Relaxed structures: OsB2

In OsB2, every B atom was replaced by C or Al. Each began in the structure of OsB2, and the atoms and the lattice relaxed within its symmetry.

OsAl2 (Immm), spin-polarized, unstable to distortion according to a learned potential, relaxed in r2SCAN (VASP):
{"group": "Immm", "cell": {"a": 3.057, "b": 4.354, "c": 6.928}, "sites": [["Al", "4i", 0, 0, 0.2013], ["Os", "2d", 0, 0.5, 0]]}

OsC2 (Pmmn), held on the lattice of OsB2, relaxed in r2SCAN (VASP):
{"group": "Pmmn", "origin": 2, "cell": {"a": 2.881, "b": 4.693, "c": 4.08}, "sites": [["C", "4e", 0.25, 0.0979, 0.75], ["Os", "2a", 0.25, 0.25, 0.2499]]}
